Tetragonal CrTlIn2 from first principles

The starting structure is that of RuIn3 (P-4n2), with Ru replaced by Cr, and the In on one of its sites replaced by Tl.

Method
VASP relaxed the atoms and the lattice in PBE, with PBE PAW potentials (Cr_pv, In_d, Tl_d), a 520 eV cutoff, Gaussian smearing of 0.1 eV and 4×4×4 k-points along the computed cell's own vectors. The spins are collinear and spin–orbit coupling is left out, so no moment has an orbital part. An atom's moment is the part within a sphere round it, so the atoms' moments needn't add up to the cell's. In a test, such moments on V to Ni lay typically 0.2 to 0.4 μB from measured ordered moments. In a test, a search of spin orders like the one below ended with antiparallel spins for three in four known antiferromagnets, and with parallel ones for seven in eight ferromagnets.

Computing times, on virtual CPUs of a shared Intel Xeon server
Method | k-points | Work | Runs | Total CPU time
PBE (VASP) | 4×4×4 | 1 cell of 16 atoms, relaxed | 9 | 7 h
A total includes any relaxation, mostly from another method's geometry, and further runs for band edges, spin states, other properties or references, whose cells and meshes can differ.

The PBE formation energy is against the pure elements, each relaxed by the same method, and has no fitted corrections. In a test on known compounds, such values lay typically 0.05 eV per atom from measured enthalpies, and over 0.18 in one case of ten.

Structure
The crystal is tetragonal (P42/mnm). Its 16-atom cell in JSON:
{"lattice_angstrom": [[6.9341, 0.0, 0.0], [0.0, 6.9341, 0.0], [0.0, 0.0, 7.8793]], "species": ["Cr", "Cr", "Cr", "Cr", "In", "In", "In", "In", "In", "In", "In", "In", "Tl", "Tl", "Tl", "Tl"], "fractional": [[0.3804, 0.1196, 0.25], [0.6196, 0.8804, 0.25], [0.1196, 0.6196, 0.75], [0.8804, 0.3804, 0.75], [0.8303, 0.6697, 0.0008], [0.6697, 0.1697, 0.5008], [0.3303, 0.8303, 0.5008], [0.1697, 0.3303, 0.0008], [0.3303, 0.8303, 0.9992], [0.8303, 0.6697, 0.4992], [0.6697, 0.1697, 0.9992], [0.1697, 0.3303, 0.4992], [0.5, 0.5, 0.25], [0.0, 0.0, 0.75], [0.0, 0.0, 0.25], [0.5, 0.5, 0.75]]}

Spin moments in μB, in the same order of atoms:
PBE: 1.70 −1.70 1.70 −1.70 0.02 0.02 −0.02 −0.02 −0.02 0.02 0.02 −0.02 0.00 0.00 0.00 0.00

Results
Property | Method and value
Net spin moment of the 16-atom cell | PBE gives 0.00 μB
Formation energy | PBE gives 0.215 eV/atom
Volume | PBE gives 23.68 Å³ per atom

In PBE the state given has antiparallel spins that cancel, and no gap or one of under 0.1 eV. Its spins started with sizes of 3 μB on Cr. The crystal was first relaxed from a start with parallel spins, and two other patterns of signs were then tried at that geometry. The lower lay 9 meV per atom of Cr below the first state, so it was relaxed in its turn and is the one given. The first had no atom with a moment of 0.1 μB or more, with a net moment of 0.00 μB for this cell. So small a difference leaves the true order open. The relaxation kept the symmetry of the atoms and their starting spins. Any distortions of under 0.02 Å were then averaged out. The crystal started in the space group P-4n2 and ended in P42/mnm. That change may belong to this one state at 0 K, and need not be seen in a sample.

As the formation energy is positive, the crystal is unstable against its elements in this method.